Relaxed structures: NaCuAs

One point defect at a time was put into NaCuAs: Cu vacancy; As vacancy. The perfect cell has 24 atoms. Its lattice was held, and the atoms relaxed.

NaCuAs (P63/mmc), relaxed in r2SCAN (VASP):
{"group": "P6_3/mmc", "cell": {"a": 4.002, "c": 8.801}, "sites": [["As", "2c", "1/3", "2/3", 0.25], ["Cu", "2d", "1/3", "2/3", 0.75], ["Na", "2a", 0, 0, 0]]}

NaCuAs (P63/mmc), relaxed in LDA (CP2K):
{"group": "P6_3/mmc", "cell": {"a": 3.987, "c": 8.343}, "sites": [["As", "2c", "1/3", "2/3", 0.25], ["Cu", "2d", "1/3", "2/3", 0.75], ["Na", "2a", 0, 0, 0]]}

A neutral Cu vacancy in NaCuAs (P63/mmc), 24-atom cell, relaxed in r2SCAN (VASP):
{"group": "P-6m2", "cell": {"a": 8.003, "c": 8.801}, "sites": [["As", "1b", 0, 0, 0.5], ["As", "1c", "1/3", "2/3", 0], ["As", "3j", 0.3605, 0.1802, 0], ["As", "3k", 0.001, 0.5005, 0.5], ["Cu", "1d", "1/3", "2/3", 0.5], ["Cu", "3j", 0.0045, 0.5023, 0], ["Cu", "3k", "1/3", "1/6", 0.5], ["Na", "2i", "2/3", "1/3", 0.2578], ["Na", "6n", 0.1653, 0.3307, 0.247]]}

A neutral Cu vacancy in NaCuAs (P63/mmc), 24-atom cell, relaxed in PBE (VASP):
{"group": "P-6m2", "cell": {"a": 8.111, "c": 8.937}, "sites": [["As", "1b", 0, 0, 0.5], ["As", "1c", "1/3", "2/3", 0], ["As", "3j", 0.3559, 0.1779, 0], ["As", "3k", 0.0009, 0.5005, 0.5], ["Cu", "1d", "1/3", "2/3", 0.5], ["Cu", "3j", 0.0041, 0.502, 0], ["Cu", "3k", 0.3334, 0.1667, 0.5], ["Na", "2i", "2/3", "1/3", 0.2553], ["Na", "6n", 0.1653, 0.3306, 0.2471]]}

A neutral Cu vacancy in NaCuAs (P63/mmc), 24-atom cell, relaxed in LDA (CP2K):
{"group": "P-6m2", "cell": {"a": 7.974, "c": 8.343}, "sites": [["As", "1b", 0, 0, 0.5], ["As", "1c", "1/3", "2/3", 0], ["As", "3j", 0.3486, 0.1743, 0], ["As", "3k", 0.0012, 0.5006, 0.5], ["Cu", "1d", "1/3", "2/3", 0.5], ["Cu", "3j", 0.003, 0.5015, 0], ["Cu", "3k", 0.3336, 0.1668, 0.5], ["Na", "2i", "2/3", "1/3", 0.2547], ["Na", "6n", 0.164, 0.3279, 0.2453]]}

A neutral As vacancy in NaCuAs (P63/mmc), 24-atom cell, relaxed in r2SCAN (VASP) (doubtful: the cell, or its vacuum, may be too small for this result):
23
Lattice="8.0033 0 0 -4.0017 6.9311 0 0 0 8.8014" pbc="T T T"
As 4.004 2.525 1.806
As 2.178 5.687 1.806
Cu 5.374 0.803 2.32
Cu 4.152 4.718 2.426
Cu 2.742 0.773 2.454
Cu 0.03 5.47 2.454
As -2.048 5.76 3.342
Na 7.624 0.046 4.449
Na 5.844 3.131 4.449
Na 2.023 3.49 4.371
Na 4.173 0.11 4.813
Cu -2.067 5.749 5.939
As 1.946 1.145 6.537
As -0.045 4.595 6.537
As 3.949 4.602 6.509
Cu -0.026 2.306 6.594
Cu 3.956 2.306 6.665
Cu 1.965 5.756 6.665
As 5.99 1.159 6.758
Na 1.987 3.469 8.645
Na 5.946 3.559 8.631
Na -0.058 6.908 8.572
Na 4.045 6.852 8.631

A neutral As vacancy in NaCuAs (P63/mmc), 24-atom cell, relaxed in PBE (VASP) (doubtful: the cell, or its vacuum, may be too small for this result):
23
Lattice="8.111 0 0 -4.0555 7.0244 0 0 0 8.9372" pbc="T T T"
As 4.06 2.564 1.82
As 2.213 5.763 1.82
Cu 5.461 0.823 2.339
Cu 2.779 0.794 2.504
Cu 4.214 4.785 2.481
Cu 0.04 5.539 2.504
As -2.067 5.842 3.406
Na 2.055 3.539 4.437
Na 7.72 0.042 4.527
Na 5.915 3.169 4.527
Na 4.243 0.119 4.887
Cu -2.097 5.825 6.042
As 1.968 1.154 6.631
As -0.054 4.657 6.631
As 4.002 4.663 6.601
Cu -0.029 2.336 6.692
Cu 4.003 2.335 6.774
Cu 1.986 5.828 6.774
As 6.068 1.173 6.871
Na 6.02 3.61 8.75
Na 4.099 6.937 8.75
Na -0.068 6.996 8.702
Na 2.013 3.515 8.777

A neutral As vacancy in NaCuAs (P63/mmc), 24-atom cell, relaxed in LDA (CP2K) (doubtful: the cell, or its vacuum, may be too small for this result):
23
Lattice="7.9735 0 0 -3.9868 6.9053 0 0 0 8.3428" pbc="T T T"
As 3.974 2.518 1.627
As 2.165 5.652 1.627
Cu 5.321 0.781 2.145
Cu 2.738 0.776 2.34
Cu 4.108 4.684 2.331
Cu 0.038 5.452 2.34
As -2.052 5.731 3.179
Na 2.002 3.469 4.104
Na 7.582 0.047 4.217
Na 5.816 3.106 4.217
Na 4.186 0.126 4.599
Cu -2.051 5.732 5.682
As 1.949 1.153 6.145
As -0.03 4.581 6.145
Cu -0.022 2.3 6.208
As 3.946 4.591 6.17
Cu 3.955 2.306 6.395
Cu 1.972 5.741 6.395
As 5.986 1.165 6.477
Na -0.126 6.843 8.095
Na 1.913 3.417 8.177
Na -1.994 3.594 8.216
Na -3.874 6.851 8.216
